Computed properties of Mn4FePd3 (Pmmm)

Mn4FePd3 was derived from Mn4FeNi3 (P2/m; itself made from NiMn by substitution) by replacing Ni by Pd.

Method
Structure relaxed by PBEsol in the program VASP. Also run on that structure: r2SCAN (VASP) and BEEF-vdW (VASP). Relaxed separately: the machine-learned potential SevenNet-l3i5.

Computing times, on virtual CPUs of a shared AMD EPYC server
Method | k-points | One run
PBEsol (VASP) | 9×12×5 | 2.6 min on 8 CPUs
BEEF-vdW (VASP) | 9×12×5 | 8.1 min on 2 CPUs
r2SCAN (VASP) | 9×12×5 | 17 min on 16 CPUs
SevenNet-l3i5 | n/a | under 1 s on 1 CPU
One run is the wall time to compute the 8-atom cell from scratch, at fixed geometry with those k-points, plus any analysis of its bands, orbitals and charges, which differs between methods.

The formation energy's elemental references include antiferromagnetic fcc Mn. BEEF-vdW is a GGA with nonlocal correlation for dispersion forces, fitted with surface chemistry in mind. The density of states is a broadened average over interpolated bands, and can be 20% or more from the value at the Fermi level itself. Bulk Mn4FePd3 was computed with parallel spins. At its relaxed geometry under PBEsol, one antiparallel start ends about 25 meV per magnetic atom higher, and no other order was tried.

Structure
data_Mn4FePd3
_symmetry_space_group_name_H-M 'Pmmm'
_symmetry_Int_Tables_number 47
_cell_length_a 3.083
_cell_length_b 4.207
_cell_length_c 8.38
_cell_angle_alpha 90
_cell_angle_beta 90
_cell_angle_gamma 90
loop_
_atom_site_label
_atom_site_fract_x
_atom_site_fract_y
_atom_site_fract_z
Mn1 0 0 0.2678
Mn2 0 0.5 0.5
Mn3 0 0.5 0
Fe1 0.5 0 0.5
Pd1 0.5 0.5 0.2512
Pd2 0.5 0 0

Properties
Property | Method and value
Formation energy (eV/atom) | PBEsol gives 0.046, SevenNet-l3i5 gives −0.132
Spin moment per atom (μB) | PBEsol gives 2.18, r2SCAN gives 2.42, BEEF-vdW gives 2.20
Volume per atom (Å³) | PBEsol gives 13.59, SevenNet-l3i5 gives 14.41
Bulk modulus (GPa) | SevenNet-l3i5 gives 160
Density of states at E_F (states/eV per atom) | PBEsol gives 0.69, r2SCAN gives 0.58, BEEF-vdW gives 0.62

It has no band gap in PBEsol, and the states at the Fermi level are mainly Mn d and Fe d.

Stability
At 0 K, SevenNet-l3i5 finds it unstable, with imaginary vibration at the zone centre (down to 93i cm⁻¹). In PBEsol it is unstable against its elements.